Relaxed structures: ScPb2TaO6

One point defect at a time was put into ScPb2TaO6: O vacancy (next to 1 Pb, 1 Sc and 1 Ta); O vacancy (next to 2 Sc); Pb vacancy. The perfect cell has 30 atoms. Its lattice was held, and the atoms relaxed.

ScPb2TaO6 (Amm2), relaxed in PBEsol (Quantum ESPRESSO):
{"group": "Amm2", "cell": {"a": 8.092, "b": 5.757, "c": 5.829}, "sites": [["O", "4c", 0.2387, 0, 0.5556], ["O", "4d", 0, 0.2486, 0.7863], ["O", "4e", 0.5, 0.2323, 0.7952], ["Pb", "4c", 0.2772, 0, 0.9644], ["Sc", "2b", 0.5, 0, 0.5135], ["Ta", "2a", 0, 0, 0.4975]]}

A neutral O vacancy (next to 1 Pb, 1 Sc and 1 Ta) in ScPb2TaO6 (Amm2), 30-atom cell, relaxed in PBEsol (Quantum ESPRESSO):
29
Lattice="0 0 -5.8292 -8.0915 0 0 0 8.636 2.9146" pbc="T T T"
O -8.041 4.309 -4.167
O -4.221 4.322 -4.231
O -0.125 1.426 -4.122
O -4.028 1.572 -4.067
Pb -2.147 2.733 -3.105
Pb -5.76 2.972 -3.034
Ta -8.061 0 -2.903
Ta -8.077 5.743 -2.925
Sc -4.134 0 -2.841
Sc -4.013 5.757 -2.833
O -6.185 0 -2.555
O -1.931 5.722 -2.589
O -6.177 5.888 -2.589
O -0.034 1.44 -1.257
O -8.041 4.327 -1.252
O -4.221 4.314 -1.316
O -4.054 1.336 -1.219
O -4.028 7.064 -1.152
O -0.125 7.21 -1.208
Pb -2.118 0 -0.401
Pb -2.147 5.903 -0.19
Pb -5.773 0 -0.131
Pb -5.76 5.664 -0.119
Ta -8.077 2.893 -0.011
Sc -4.013 2.879 0.082
O -6.177 2.748 0.326
O -1.931 2.914 0.326
O -0.034 7.196 1.657
O -4.054 7.3 1.696

A neutral O vacancy (next to 2 Sc) in ScPb2TaO6 (Amm2), 30-atom cell, relaxed in PBEsol (Quantum ESPRESSO):
29
Lattice="0 0 -5.8292 -8.0915 0 0 0 8.636 2.9146" pbc="T T T"
O -4.046 1.463 -4.159
O 0 4.289 -4.154
O 0 1.45 -4.119
O -4.046 4.188 -4.128
Pb -5.914 2.85 -3.148
Pb -2.177 2.85 -3.148
Sc -4.046 5.689 -2.882
Ta 0 5.754 -2.927
Sc -4.046 0.056 -2.759
O -6.149 5.783 -2.609
O -1.943 5.783 -2.609
O 0 4.288 -1.301
O -4.046 1.337 -1.195
O 0 1.414 -1.242
O -4.046 4.437 -1.22
O 0 7.193 -1.245
Pb -5.77 5.902 -0.217
Pb -2.321 5.902 -0.217
Pb -5.845 0.014 -0.109
Pb -2.247 0.014 -0.109
Ta 0 2.894 -0.035
Ta 0 8.625 0.023
Sc -4.046 2.904 0.06
O -6.163 2.802 0.318
O -1.929 2.802 0.318
O -6.142 8.631 0.303
O -1.949 8.631 0.303
O 0 7.2 1.664
O -4.046 7.301 1.761

A neutral Pb vacancy in ScPb2TaO6 (Amm2), 30-atom cell, relaxed in PBEsol (Quantum ESPRESSO):
29
Lattice="0 0 -5.8292 -8.0915 0 0 0 8.636 2.9146" pbc="T T T"
O -4.535 1.312 -4.414
O -7.906 1.429 -4.162
O -0.131 4.274 -4.009
O -3.993 4.036 -3.939
Pb -5.946 2.881 -3.073
Pb -1.98 3.054 -3.008
Sc -3.921 0 -2.889
O -1.92 0 -2.907
Ta -0.032 0 -2.858
Ta -0.002 5.864 -2.88
Sc -4.01 5.704 -2.815
O -6.188 5.559 -2.674
O -1.949 5.72 -2.495
O -6.182 0 -2.207
O -4.535 7.324 -1.499
O -4.094 1.492 -1.411
O -0.089 1.498 -1.326
O -7.906 7.207 -1.248
O -0.131 4.362 -1.095
O -3.993 4.6 -1.024
Pb -5.202 0 -0.214
Pb -5.946 5.755 -0.158
Pb -1.98 5.582 -0.093
Ta -0.002 2.772 0.034
Sc -4.01 2.932 0.1
O -6.188 3.077 0.24
O -1.949 2.916 0.419
O -4.094 7.144 1.503
O -0.089 7.138 1.588
